Relaxed structures: TiNiAl6

The Ti and Ni atoms of TiNiAl6 were arranged in different patterns on the sites that they share. All patterns used one cell of 24 atoms with 6 of these sites, and the atoms and the lattice relaxed.

TiNiAl6 (C2/m), C2/m order with 50% unlike pairs, relaxed in r2SCAN:
{"group": "C2/m", "cell": {"a": 9.04, "b": 3.917, "c": 7.245, "beta": 112.58}, "sites": [["Al", "4i", 0.0026, 0.5, 0.2271], ["Al", "4i", 0.2335, 0, 0.8746], ["Al", "4i", 0.2451, 0.5, 0.6235], ["Ni", "2a", 0, 0, 0], ["Ti", "2c", 0, 0, 0.5]]}

TiNiAl6 (C2/m), C2/m order with 50% unlike pairs, relaxed in PBEsol:
{"group": "C2/m", "cell": {"a": 9.03, "b": 3.903, "c": 7.275, "beta": 112.59}, "sites": [["Al", "4i", 0.0026, 0.5, 0.2278], ["Al", "4i", 0.2332, 0, 0.874], ["Al", "4i", 0.2449, 0.5, 0.6229], ["Ni", "2a", 0, 0, 0], ["Ti", "2c", 0, 0, 0.5]]}

TiNiAl6 (C2/m), C2/m order with 83% unlike pairs, relaxed in r2SCAN:
{"group": "C2/m", "cell": {"a": 8.966, "b": 11.597, "c": 7.508, "beta": 114.22}, "sites": [["Al", "4i", 0.0042, 0.5, 0.7315], ["Al", "4i", 0.2378, 0, 0.3644], ["Al", "4i", 0.2497, 0, 0.8774], ["Al", "8j", 0.0004, 0.168, 0.7517], ["Al", "8j", 0.2479, 0.3365, 0.3776], ["Al", "8j", 0.2495, 0.3306, 0.8734], ["Ni", "2a", 0, 0, 0], ["Ni", "4h", 0, 0.3317, 0.5], ["Ti", "2c", 0, 0, 0.5], ["Ti", "4g", 0, 0.338, 0]]}

TiNiAl6 (C2/m), C2/m order with 83% unlike pairs, relaxed in PBEsol:
{"group": "C2/m", "cell": {"a": 8.959, "b": 11.591, "c": 7.507, "beta": 114.19}, "sites": [["Al", "4i", 0.0046, 0.5, 0.7315], ["Al", "4i", 0.2367, 0, 0.3638], ["Al", "4i", 0.2495, 0, 0.8771], ["Al", "8j", 0.0003, 0.1685, 0.7512], ["Al", "8j", 0.2478, 0.3365, 0.3775], ["Al", "8j", 0.2499, 0.3307, 0.874], ["Ni", "2a", 0, 0, 0], ["Ni", "4h", 0, 0.3327, 0.5], ["Ti", "2c", 0, 0, 0.5], ["Ti", "4g", 0, 0.3384, 0]]}

TiNiAl6 (C2), relaxed in PBEsol:
{"group": "C2", "cell": {"a": 8.83, "b": 11.615, "c": 7.644, "beta": 115.54}, "sites": [["Al", "4c", 0.0003, 0.8295, 0.7418], ["Al", "4c", 0.0003, 0.1676, 0.7484], ["Al", "4c", 0.0029, 0.5027, 0.7497], ["Al", "4c", 0.2376, 0.3343, 0.3695], ["Al", "4c", 0.2403, 0.3336, 0.8713], ["Al", "4c", 0.2431, 0.4998, 0.1223], ["Al", "4c", 0.2458, 0.5, 0.622], ["Al", "4c", 0.2463, 0.167, 0.1235], ["Al", "4c", 0.2469, 0.1678, 0.6225], ["Ni", "2a", 0, 0.3177, 0], ["Ni", "2b", 0, 0.3442, 0.5], ["Ni", "2b", 0, 0.6685, 0.5], ["Ti", "2a", 0, 0.6759, 0], ["Ti", "2a", 0, 0.9932, 0], ["Ti", "2b", 0, 0.9959, 0.5]]}
